Tetragonal Ir4Rh4Zn4Al3Ga from first principles

Ir4Rh4Zn4Al3Ga was derived from IrRhZnAl (F-43m) by rearranging the Al and Zn atoms into a pattern of space group P-43m, then replacing 25% of the Al by In in an ordered pattern, then replacing In by Ga.

Structure relaxed by r2SCAN in a DFT program. Relaxed separately: the hybrid HSE06, PBEsol and the machine-learned potential PET-OMAD-S.

Computing times, on virtual CPUs of a shared Intel Xeon server
Method | k-points | One run
r2SCAN | 5×5×5 | 4.1 min on 2 CPUs
PBEsol | 5×5×5 | 3 min on 1 CPU
HSE06 | 5×5×5 | 5.8 min on 16 CPUs
PET-OMAD-S | n/a | under 1 s on 1 CPU
PBEsol+DMFT (w2dynamics) | 6×6×6 | not given
One run is the wall time to compute the 16-atom cell from scratch, at fixed geometry with those k-points, plus any analysis of its bands, orbitals and charges, which differs between methods. DMFT's k-points and times are for primitive cells, which can have fewer atoms, and one run covers its bands and all the iterations of its loop.

HSE06 tends to make a metal's bands too wide and its moments too large, so a GGA is often nearer to measurement. The density of states is a broadened average over interpolated bands, and can be 20% or more from the value at the Fermi level itself.

Tetragonal, P-42m (No. 111), with a = 5.978 Å, c = 5.985 Å
Ga 1b (1/2, 1/2, 1/2)
Al 2e (0, 1/2, 0), 1d (1/2, 1/2, 0)
Zn 1c (0, 0, 1/2), 1a (0, 0, 0), 2f (0, 1/2, 1/2)
Rh 4n (0.251, 0.749, 0.248)
Ir 4n (0.253, 0.253, 0.247)

Property | Method and value
Formation energy (eV/atom) | r2SCAN gives −0.710, HSE06 gives −0.839, PBEsol gives −0.633, PET-OMAD-S gives −0.640
Volume per atom (Å³) | r2SCAN gives 13.37, HSE06 gives 13.35, PBEsol gives 13.25, PET-OMAD-S gives 13.24
Bulk modulus (GPa) | PET-OMAD-S gives 208
Density of states within 0.4 eV of E_F (states/eV per atom) | r2SCAN gives 0.28, HSE06 gives 0.22, PBEsol gives 0.31

It has no band gap in r2SCAN, and the states at the Fermi level are mainly Rh d and Ir d. It has none in HSE06 either. With 7×7×7 k-points in place of 5×5×5, r2SCAN gives a density of states within 0.4 eV of E_F of 0.25 states/eV per atom. Dynamical mean-field theory (PBEsol+DMFT in w2dynamics; U = 4.5 eV and J = 0.67 eV on Rh d) describes the paramagnet at 600 K. Such results depend on U and J. The paramagnet is a Fermi liquid. It has a mass enhancement of 1.0 and no large unscreened d moment.

At 0 K, PET-OMAD-S finds no imaginary vibration at the zone centre.